Relaxed structures: SrSnPb2

In SrSnPb2 at 0.5 GPa, every Pb atom was replaced by Si, Ga or Ge. Each began in the structure of SrSnPb2, and the atoms and the lattice relaxed at 0.5 GPa within its symmetry.

SrSnSi2 (P4/mmm), at 0.5 GPa, relaxed in r2SCAN (VASP):
{"group": "P4/mmm", "cell": {"a": 4.639, "c": 4.24}, "sites": [["Si", "2e", 0, 0.5, 0.5], ["Sn", "1c", 0.5, 0.5, 0], ["Sr", "1a", 0, 0, 0]]}

SrSnSi2 (P4/mmm), at 0.5 GPa, relaxed in PBE (VASP):
{"group": "P4/mmm", "cell": {"a": 4.65, "c": 4.235}, "sites": [["Si", "2e", 0, 0.5, 0.5], ["Sn", "1c", 0.5, 0.5, 0], ["Sr", "1a", 0, 0, 0]]}

SrGa2Sn (P4/mmm), at 0.5 GPa, relaxed in r2SCAN (VASP):
{"group": "P4/mmm", "cell": {"a": 4.637, "c": 4.515}, "sites": [["Ga", "2e", 0, 0.5, 0.5], ["Sn", "1c", 0.5, 0.5, 0], ["Sr", "1a", 0, 0, 0]]}

SrGa2Sn (P4/mmm), at 0.5 GPa, relaxed in PBE (VASP):
{"group": "P4/mmm", "cell": {"a": 4.675, "c": 4.555}, "sites": [["Ga", "2e", 0, 0.5, 0.5], ["Sn", "1c", 0.5, 0.5, 0], ["Sr", "1a", 0, 0, 0]]}

SrSnGe2 (P4/mmm), at 0.5 GPa, relaxed in r2SCAN (VASP):
{"group": "P4/mmm", "cell": {"a": 4.729, "c": 4.293}, "sites": [["Ge", "2e", 0, 0.5, 0.5], ["Sn", "1c", 0.5, 0.5, 0], ["Sr", "1a", 0, 0, 0]]}

SrSnGe2 (P4/mmm), at 0.5 GPa, relaxed in PBE (VASP):
{"group": "P4/mmm", "cell": {"a": 4.749, "c": 4.337}, "sites": [["Ge", "2e", 0, 0.5, 0.5], ["Sn", "1c", 0.5, 0.5, 0], ["Sr", "1a", 0, 0, 0]]}
